Relaxed structures: Ge4SSeTe2

In Ge4SSeTe2, every Ge atom was replaced by Cd, Sn or Pb. Each began in the structure of Ge4SSeTe2, and the atoms and the lattice relaxed within its symmetry.

Ge4SSeTe2 (C2/m), unstable to distortion according to a learned potential, relaxed in PBE (Quantum ESPRESSO):
{"group": "C2/m", "cell": {"a": 13.514, "b": 4.094, "c": 7.089, "beta": 100.06}, "sites": [["Ge", "4i", 0.1134, 0.5, 0.3786], ["Ge", "4i", 0.1154, 0, 0.864], ["S", "2c", 0, 0, 0.5], ["Se", "2b", 0, 0.5, 0], ["Te", "4i", 0.2466, 0, 0.2493]]}

Cd4SSeTe2 (C2/m), unstable to distortion according to a learned potential, relaxed in PBE (Quantum ESPRESSO):
{"group": "C2/m", "cell": {"a": 13.925, "b": 4.115, "c": 7.144, "beta": 99.94}, "sites": [["Cd", "4i", 0.1119, 0.5, 0.3793], ["Cd", "4i", 0.1154, 0, 0.8629], ["S", "2c", 0, 0, 0.5], ["Se", "2b", 0, 0.5, 0], ["Te", "4i", 0.2494, 0.5, 0.7473]]}

Sn4SSeTe2 (C2/m), relaxed in PBE (Quantum ESPRESSO):
{"group": "C2/m", "cell": {"a": 14.442, "b": 4.372, "c": 7.567, "beta": 100.03}, "sites": [["S", "2c", 0, 0, 0.5], ["Se", "2b", 0, 0.5, 0], ["Sn", "4i", 0.1129, 0.5, 0.3781], ["Sn", "4i", 0.1158, 0, 0.8647], ["Te", "4i", 0.2464, 0, 0.2493]]}

Pb4SSeTe2 (C2/m), relaxed in PBE (Quantum ESPRESSO):
{"group": "C2/m", "cell": {"a": 14.85, "b": 4.477, "c": 7.754, "beta": 100.03}, "sites": [["Pb", "4i", 0.1135, 0.5, 0.3783], ["Pb", "4i", 0.1158, 0, 0.8645], ["S", "2c", 0, 0, 0.5], ["Se", "2b", 0, 0.5, 0], ["Te", "4i", 0.2465, 0, 0.249]]}

Sn4SSeTe2 (C2/m), held on the lattice of Ge4SSeTe2, relaxed in PBE (Quantum ESPRESSO):
{"group": "C2/m", "cell": {"a": 13.517, "b": 4.096, "c": 7.091, "beta": 100.07}, "sites": [["S", "2c", 0, 0, 0.5], ["Se", "2b", 0, 0.5, 0], ["Sn", "4i", 0.1114, 0.5, 0.3796], ["Sn", "4i", 0.1151, 0, 0.8627], ["Te", "4i", 0.2449, 0, 0.2488]]}
